Crystal record: Cs3RbBa4I12 (Pm)

This crystal was modelled from CsBaI3 (Pnma) by replacing 25% of the Cs by Rb in an ordered pattern.

Structure relaxed by PBEsol in the program GPAW. Also run on that structure: the hybrid HSE06@PBE (GPAW). Relaxed separately: the machine-learned potential PET-MAD-S 1.6.

Computing times, on virtual CPUs of a shared Intel Xeon server
Method | k-points | One run
PBEsol (GPAW) | 3×4×1 | 6.5 min on 2 CPUs
HSE06@PBE (GPAW) | 2×2×1 | 3 min on 8 CPUs
PET-MAD-S 1.6 | n/a | under 1 s on 1 CPU
One run is the wall time to compute the 20-atom cell from scratch, at fixed geometry with those k-points, plus any analysis of its bands, orbitals and charges, which differs between methods.

Spin-orbit coupling is left out of the properties listed below, though the crystal holds I. The formation energy's elemental references include the I2 molecule.

Property | Method and value
Band gap (eV) | PBEsol gives 3.59, HSE06@PBE gives 4.60
Formation energy (eV/atom) | PBEsol gives −1.908, PET-MAD-S 1.6 gives −2.130
Volume per atom (Å³) | PBEsol gives 47.45, PET-MAD-S 1.6 gives 49.60
Bulk modulus (GPa) | PET-MAD-S 1.6 gives 12

In PBEsol the gap is direct; the valence edge is mainly I p.

At 0 K, PET-MAD-S 1.6 finds no imaginary vibration in a supercell of 40 atoms.

The crystal is monoclinic (Pm). Its primitive cell in fractional coordinates:
a, b, c = 9.085, 5.216, 20.027 Å; α, β, γ = 90°, 90.45°, 90°
I 0.3656 0.75 0.0506
I 0.6258 0.25 0.9428
I 0.8731 0.75 0.4498
I 0.1378 0.25 0.5585
I 0.9892 0.25 0.0895
I 0.0032 0.75 0.9039
I 0.4946 0.25 0.4109
I 0.5146 0.75 0.5971
I 0.3209 0.25 0.788
I 0.6698 0.75 0.2044
I 0.8441 0.25 0.7102
I 0.1719 0.75 0.2963
Rb 0.1286 0.75 0.701
Cs 0.8681 0.25 0.3021
Cs 0.6254 0.75 0.7962
Cs 0.3657 0.25 0.1979
Ba 0.2324 0.25 0.9525
Ba 0.7595 0.75 0.0406
Ba 0.743 0.25 0.5474
Ba 0.2668 0.75 0.4602